Relaxed structures: Zn2SeTe

One point defect at a time was put into Zn2SeTe: Zn vacancy (next to 1 Se and 3 Te); Se vacancy; Te-on-Se antisite. The perfect cell has 28 atoms. Its lattice was held, and the atoms relaxed.

Zn2SeTe (R3m), relaxed in PBE (SIESTA):
{"group": "R3m", "cell": {"a": 4.259, "c": 20.794}, "sites": [["Se", "3a", 0, 0, 0.1258], ["Te", "3a", 0, 0, 0.6243], ["Zn", "3a", 0, 0, 0.0056], ["Zn", "3a", 0, 0, 0.4944]]}

A neutral Zn vacancy (next to 1 Se and 3 Te) in Zn2SeTe (R3m), 28-atom cell, spin-polarized, relaxed in PBEsol (VASP):
{"group": "R3", "cell": {"a": 10.967, "c": 20.285}, "sites": [["Se", "3a", 0, 0, 0.4034], ["Se", "9b", 0.0493, 0.2404, 0.0776], ["Se", "9b", 0.1419, 0.7151, 0.4119], ["Te", "3a", 0, 0, 0.9103], ["Te", "9b", 0.0532, 0.2414, 0.5772], ["Te", "9b", 0.1645, 0.7064, 0.9118], ["Zn", "3a", 0, 0, 0.7792], ["Zn", "9b", 0.0445, 0.227, 0.4463], ["Zn", "9b", 0.0592, 0.2475, 0.957], ["Zn", "9b", 0.1405, 0.7214, 0.2913], ["Zn", "9b", 0.1435, 0.7146, 0.7822]]}

A neutral Zn vacancy (next to 1 Se and 3 Te) in Zn2SeTe (R3m), 28-atom cell, spin-polarized, relaxed in PBE (SIESTA):
{"group": "R3", "cell": {"a": 11.269, "c": 20.794}, "sites": [["Se", "3a", 0, 0, 0.5976], ["Se", "9b", 0.0492, 0.8088, 0.2543], ["Se", "9b", 0.1421, 0.4262, 0.5888], ["Te", "3a", 0, 0, 0.0896], ["Te", "9b", 0.0397, 0.83, 0.7552], ["Te", "9b", 0.1456, 0.4252, 0.0894], ["Zn", "3a", 0, 0, 0.2212], ["Zn", "9b", 0.0478, 0.8099, 0.8851], ["Zn", "9b", 0.0556, 0.8078, 0.3748], ["Zn", "9b", 0.145, 0.4187, 0.7092], ["Zn", "9b", 0.1515, 0.4414, 0.2207]]}

A neutral Se vacancy in Zn2SeTe (R3m), 28-atom cell, relaxed in PBEsol (VASP):
27
Lattice="6.7618 4.7864 4.1451 -6.7618 -1.1966 6.2177 6.7618 -5.9829 2.0726" pbc="T T T"
Zn 3.275 -1.215 2.032
Zn 3.221 -4.76 4.099
Zn 6.851 -2.448 4.144
Se 2.506 0.006 4.091
Zn 3.317 2.406 4.119
Te 5.93 2.351 4.098
Te 5.844 -4.819 4.21
Te -0.885 -2.416 4.224
Se 9.283 -2.365 4.176
Zn 0.054 0.016 4.251
Zn 3.416 -1.524 5.733
Se 9.244 1.223 6.208
Zn 6.806 1.253 6.239
Zn 0.035 -3.67 6.332
Se 2.513 -3.7 6.271
Te 5.913 -1.219 6.265
Se -4.333 -1.104 6.26
Te -0.661 1.039 6.505
Se 9.217 -2.35 8.246
Te -0.846 -2.332 8.345
Zn 3.389 3.001 8.307
Zn 6.74 -2.454 8.411
Zn 3.428 -4.782 8.451
Zn 0.818 -0.222 8.661
Zn 2.798 -0.971 10.007
Te 5.601 -1.168 10.351
Zn 6.691 -2.36 12.4

A neutral Se vacancy in Zn2SeTe (R3m), 28-atom cell, relaxed in PBE (SIESTA):
27
Lattice="6.9312 4.918 4.2592 -6.9312 -1.2295 6.3887 6.9312 -6.1476 2.1296" pbc="T T T"
Zn 3.34 -1.26 2.099
Zn 3.273 -4.888 4.222
Zn 7.038 -2.52 4.248
Se 2.574 0.007 4.204
Te 6.073 2.436 4.214
Zn 3.396 2.474 4.228
Te 5.979 -4.947 4.332
Te -0.901 -2.49 4.348
Se 9.529 -2.433 4.293
Zn 0.056 0.008 4.363
Zn 3.524 -1.585 5.865
Te 6.081 -1.241 6.427
Se -4.444 -1.143 6.439
Zn 6.994 1.315 6.398
Se 9.486 1.254 6.383
Zn 0.051 -3.79 6.523
Se 2.591 -3.811 6.462
Te -0.664 1.062 6.681
Se 9.448 -2.414 8.474
Zn 3.485 3.113 8.537
Zn 6.902 -2.521 8.645
Te -0.878 -2.41 8.572
Zn 3.529 -4.942 8.721
Zn 0.815 -0.243 8.915
Zn 2.827 -0.971 10.232
Te 5.727 -1.196 10.624
Zn 6.843 -2.401 12.735

A neutral Te-on-Se antisite in Zn2SeTe (R3m), 28-atom cell, relaxed in PBEsol (VASP):
{"group": "R3", "cell": {"a": 10.967, "c": 20.285}, "sites": [["Se", "9b", 0.0448, 0.2345, 0.0786], ["Se", "9b", 0.1441, 0.7125, 0.4106], ["Te", "3a", 0, 0, 0.4109], ["Te", "3a", 0, 0, 0.9102], ["Te", "9b", 0.0486, 0.2404, 0.5778], ["Te", "9b", 0.1406, 0.7151, 0.9089], ["Zn", "3a", 0, 0, 0.2837], ["Zn", "3a", 0, 0, 0.7808], ["Zn", "9b", 0.048, 0.2374, 0.9589], ["Zn", "9b", 0.0503, 0.2504, 0.449], ["Zn", "9b", 0.1403, 0.7125, 0.7803], ["Zn", "9b", 0.1438, 0.7152, 0.2906]]}

A neutral Te-on-Se antisite in Zn2SeTe (R3m), 28-atom cell, relaxed in PBE (SIESTA):
{"group": "R3", "cell": {"a": 11.269, "c": 20.794}, "sites": [["Se", "9b", 0.0458, 0.8108, 0.2557], ["Se", "9b", 0.1437, 0.4322, 0.5878], ["Te", "3a", 0, 0, 0.0898], ["Te", "3a", 0, 0, 0.5893], ["Te", "9b", 0.0487, 0.8071, 0.7577], ["Te", "9b", 0.142, 0.4266, 0.0889], ["Zn", "3a", 0, 0, 0.2196], ["Zn", "3a", 0, 0, 0.7167], ["Zn", "9b", 0.0461, 0.8071, 0.8866], ["Zn", "9b", 0.049, 0.8108, 0.3757], ["Zn", "9b", 0.1333, 0.4162, 0.2182], ["Zn", "9b", 0.1435, 0.4296, 0.7075]]}
